Tetragonal WMoCuAl5 from first principles

The starting structure is that of Mo2CuAl5 (P4/mmm), with 1/2 of the Mo replaced by W in one ordered arrangement.

How was it computed?
Structure relaxed by PBEsol in the program VASP. Also run on that structure: SCAN (GPAW). Relaxed separately: the machine-learned potential PET-MAD-S 1.6.

Computing times, on virtual CPUs of a shared server
Method | k-points | One run
PBEsol (VASP) | 10×10×5 | not given
SCAN (GPAW) | 10×10×5 | 3.7 min on 4 CPUs
PET-MAD-S 1.6 | n/a | under 1 s on 1 CPU
One run is the wall time to compute the 8-atom cell from scratch, at fixed geometry with those k-points, plus any analysis of its bands, orbitals and charges, which differs between methods.

The density of states is a broadened average over interpolated bands, and can be 20% or more from the value at the Fermi level itself.

Where are the atoms?
The crystal is tetragonal (P4/mmm). Its primitive cell in fractional coordinates:
a, b, c = 3.755, 3.755, 8.179 Å; α, β, γ = 90°, 90°, 90°
Al 0 0.5 0.2617
Al 0.5 0 0.7383
Al 0.5 0 0.2617
Al 0 0.5 0.7383
Al 0.5 0.5 0
Cu 0 0 0.5
Mo 0.5 0.5 0.5
W 0 0 0

What does the calculation predict?
Property | Method and value
Formation energy (eV/atom) | PBEsol gives −0.199, PET-MAD-S 1.6 gives −0.230
Bulk modulus (GPa) | PET-MAD-S 1.6 gives 152
Density of states within 0.4 eV of E_F (states/eV per atom) | PBEsol gives 0.16, SCAN gives 0.11

What is known of its stability?
At 0 K, PET-MAD-S 1.6 finds no imaginary vibration in a supercell of 32 atoms.